Relaxed structures: LaRu2FeO6

Biaxial strain was applied to LaRu2FeO6 in the (0001) plane. Positive strain is tensile. Indices refer to the conventional cell of the ordered crystal (R3). The atoms and the rest of the lattice relaxed, so that the only stress is the imposed one.

LaRu2FeO6 (R3), -2.4% biaxial strain in the (0001) plane, spin-polarized, relaxed in r2SCAN (VASP):
{"group": "R3", "cell": {"a": 5.283, "c": 14.32}, "sites": [["Fe", "3a", 0, 0, 0.7216], ["La", "3a", 0, 0, 0.2421], ["O", "9b", 0.022, 0.4311, 0.2816], ["O", "9b", 0.0277, 0.6915, 0.1026], ["Ru", "3a", 0, 0, 0.0222], ["Ru", "3a", 0, 0, 0.5155]]}

LaRu2FeO6 (R3), -2.4% biaxial strain in the (0001) plane, spin-polarized, relaxed in PBEsol (VASP) (doubtful):
{"group": "R3", "cell": {"a": 5.235, "c": 14.15}, "sites": [["Fe", "3a", 0, 0, 0.7221], ["La", "3a", 0, 0, 0.2441], ["O", "9b", 0.023, 0.435, 0.2806], ["O", "9b", 0.0288, 0.6927, 0.1028], ["Ru", "3a", 0, 0, 0.0232], ["Ru", "3a", 0, 0, 0.5142]]}

LaRu2FeO6 (R3), -1.2% biaxial strain in the (0001) plane, spin-polarized, relaxed in r2SCAN (VASP):
{"group": "R3", "cell": {"a": 5.348, "c": 14.037}, "sites": [["Fe", "3a", 0, 0, 0.7229], ["La", "3a", 0, 0, 0.2457], ["O", "9b", 0.0233, 0.4298, 0.281], ["O", "9b", 0.0286, 0.6925, 0.1021], ["Ru", "3a", 0, 0, 0.0211], ["Ru", "3a", 0, 0, 0.5148]]}

LaRu2FeO6 (R3), -1.2% biaxial strain in the (0001) plane, spin-polarized, relaxed in PBEsol (VASP) (doubtful):
{"group": "R3", "cell": {"a": 5.299, "c": 13.877}, "sites": [["Fe", "3a", 0, 0, 0.7231], ["La", "3a", 0, 0, 0.2471], ["O", "9b", 0.024, 0.433, 0.2803], ["O", "9b", 0.0291, 0.6936, 0.1023], ["Ru", "3a", 0, 0, 0.0222], ["Ru", "3a", 0, 0, 0.5135]]}

LaRu2FeO6 (R3), +1.2% biaxial strain in the (0001) plane, spin-polarized, relaxed in r2SCAN (VASP):
{"group": "R3", "cell": {"a": 5.478, "c": 13.511}, "sites": [["Fe", "3a", 0, 0, 0.2745], ["La", "3a", 0, 0, 0.7478], ["O", "9b", 0.003, 0.639, 0.2323], ["O", "9b", 0.0937, 0.3587, 0.0531], ["Ru", "3a", 0, 0, 0.4864], ["Ru", "3a", 0, 0, 0.9813]]}

LaRu2FeO6 (R3), +1.2% biaxial strain in the (0001) plane, spin-polarized, relaxed in PBEsol (VASP) (doubtful):
{"group": "R3", "cell": {"a": 5.428, "c": 13.342}, "sites": [["Fe", "3a", 0, 0, 0.7248], ["La", "3a", 0, 0, 0.2534], ["O", "9b", 0.0249, 0.4288, 0.2797], ["O", "9b", 0.0308, 0.6957, 0.1013], ["Ru", "3a", 0, 0, 0.0199], ["Ru", "3a", 0, 0, 0.5127]]}

LaRu2FeO6 (R3), +2.4% biaxial strain in the (0001) plane, spin-polarized, relaxed in r2SCAN (VASP):
{"group": "R3", "cell": {"a": 5.543, "c": 13.275}, "sites": [["Fe", "3a", 0, 0, 0.7266], ["La", "3a", 0, 0, 0.2547], ["O", "9b", 0.026, 0.4254, 0.2799], ["O", "9b", 0.0317, 0.6951, 0.1006], ["Ru", "3a", 0, 0, 0.0176], ["Ru", "3a", 0, 0, 0.5134]]}

LaRu2FeO6 (R3), +2.4% biaxial strain in the (0001) plane, spin-polarized, relaxed in PBEsol (VASP) (doubtful):
{"group": "R3", "cell": {"a": 5.492, "c": 13.093}, "sites": [["Fe", "3a", 0, 0, 0.7249], ["La", "3a", 0, 0, 0.2562], ["O", "9b", 0.0246, 0.4265, 0.2796], ["O", "9b", 0.0325, 0.6972, 0.1008], ["Ru", "3a", 0, 0, 0.0189], ["Ru", "3a", 0, 0, 0.5127]]}

LaRu2FeO6 (R3), +2.4% biaxial strain in the (0001) plane, other dimensions held, spin-polarized, relaxed in r2SCAN (VASP):
{"group": "R3", "cell": {"a": 5.543, "c": 13.764}, "sites": [["Fe", "3a", 0, 0, 0.2773], ["La", "3a", 0, 0, 0.7499], ["O", "9b", 0.0023, 0.6378, 0.2318], ["O", "9b", 0.0931, 0.3598, 0.0523], ["Ru", "3a", 0, 0, 0.4861], ["Ru", "3a", 0, 0, 0.9807]]}
